Relaxed structures: CrNi2Ag

Hydrostatic pressure was applied to CrNi2Ag. The atoms and the lattice relaxed at each pressure.

CrNi2Ag (P4/mmm), relaxed in BLYP (VASP):
{"group": "P4/mmm", "cell": {"a": 2.66, "c": 7.601}, "sites": [["Ag", "1b", 0, 0, 0.5], ["Cr", "1a", 0, 0, 0], ["Ni", "2h", 0.5, 0.5, 0.2168]]}

CrNi2Ag (P4/mmm), relaxed in N12 (VASP):
{"group": "P4/mmm", "cell": {"a": 2.586, "c": 7.305}, "sites": [["Ag", "1b", 0, 0, 0.5], ["Cr", "1a", 0, 0, 0], ["Ni", "2h", 0.5, 0.5, 0.2218]]}

CrNi2Ag (P4/mmm), relaxed in LDA (CP2K):
{"group": "P4/mmm", "cell": {"a": 2.56, "c": 7.166}, "sites": [["Ag", "1b", 0, 0, 0.5], ["Cr", "1a", 0, 0, 0], ["Ni", "2h", 0.5, 0.5, 0.2236]]}

CrNi2Ag (P4/mmm), at 2.5 GPa, relaxed in r2SCAN (our DFT code):
{"group": "P4/mmm", "cell": {"a": 2.578, "c": 7.294}, "sites": [["Ag", "1b", 0, 0, 0.5], ["Cr", "1a", 0, 0, 0], ["Ni", "2h", 0.5, 0.5, 0.2224]]}

CrNi2Ag (P4/mmm), at 2.5 GPa, relaxed in PBEsol (our DFT code):
{"group": "P4/mmm", "cell": {"a": 2.569, "c": 7.237}, "sites": [["Ag", "1b", 0, 0, 0.5], ["Cr", "1a", 0, 0, 0], ["Ni", "2h", 0.5, 0.5, 0.2237]]}

CrNi2Ag (P4/mmm), at 2.5 GPa, relaxed in HSE06 (our DFT code):
{"group": "P4/mmm", "cell": {"a": 2.571, "c": 7.328}, "sites": [["Ag", "1b", 0, 0, 0.5], ["Cr", "1a", 0, 0, 0], ["Ni", "2h", 0.5, 0.5, 0.221]]}

CrNi2Ag (P4/mmm), at 5 GPa, relaxed in r2SCAN (our DFT code):
{"group": "P4/mmm", "cell": {"a": 2.57, "c": 7.256}, "sites": [["Ag", "1b", 0, 0, 0.5], ["Cr", "1a", 0, 0, 0], ["Ni", "2h", 0.5, 0.5, 0.2231]]}

CrNi2Ag (P4/mmm), at 5 GPa, relaxed in PBEsol (our DFT code):
{"group": "P4/mmm", "cell": {"a": 2.56, "c": 7.203}, "sites": [["Ag", "1b", 0, 0, 0.5], ["Cr", "1a", 0, 0, 0], ["Ni", "2h", 0.5, 0.5, 0.2242]]}

CrNi2Ag (P4/mmm), at 5 GPa, relaxed in HSE06 (our DFT code):
{"group": "P4/mmm", "cell": {"a": 2.562, "c": 7.288}, "sites": [["Ag", "1b", 0, 0, 0.5], ["Cr", "1a", 0, 0, 0], ["Ni", "2h", 0.5, 0.5, 0.2218]]}

CrNi2Ag (P4/mmm), at 10 GPa, relaxed in r2SCAN (our DFT code):
{"group": "P4/mmm", "cell": {"a": 2.553, "c": 7.189}, "sites": [["Ag", "1b", 0, 0, 0.5], ["Cr", "1a", 0, 0, 0], ["Ni", "2h", 0.5, 0.5, 0.2241]]}

CrNi2Ag (P4/mmm), at 10 GPa, relaxed in PBEsol (our DFT code):
{"group": "P4/mmm", "cell": {"a": 2.544, "c": 7.141}, "sites": [["Ag", "1b", 0, 0, 0.5], ["Cr", "1a", 0, 0, 0], ["Ni", "2h", 0.5, 0.5, 0.2251]]}

CrNi2Ag (P4/mmm), at 10 GPa, relaxed in BLYP (VASP):
{"group": "P4/mmm", "cell": {"a": 2.614, "c": 7.389}, "sites": [["Ag", "1b", 0, 0, 0.5], ["Cr", "1a", 0, 0, 0], ["Ni", "2h", 0.5, 0.5, 0.221]]}

CrNi2Ag (P4/mmm), at 10 GPa, relaxed in N12 (VASP):
{"group": "P4/mmm", "cell": {"a": 2.548, "c": 7.157}, "sites": [["Ag", "1b", 0, 0, 0.5], ["Cr", "1a", 0, 0, 0], ["Ni", "2h", 0.5, 0.5, 0.2243]]}

CrNi2Ag (P4/mmm), at 10 GPa, relaxed in HSE06 (our DFT code):
{"group": "P4/mmm", "cell": {"a": 2.545, "c": 7.217}, "sites": [["Ag", "1b", 0, 0, 0.5], ["Cr", "1a", 0, 0, 0], ["Ni", "2h", 0.5, 0.5, 0.223]]}

CrNi2Ag (P4/mmm), at 10 GPa, relaxed in LDA (CP2K):
{"group": "P4/mmm", "cell": {"a": 2.529, "c": 7.051}, "sites": [["Ag", "1b", 0, 0, 0.5], ["Cr", "1a", 0, 0, 0], ["Ni", "2h", 0.5, 0.5, 0.2252]]}
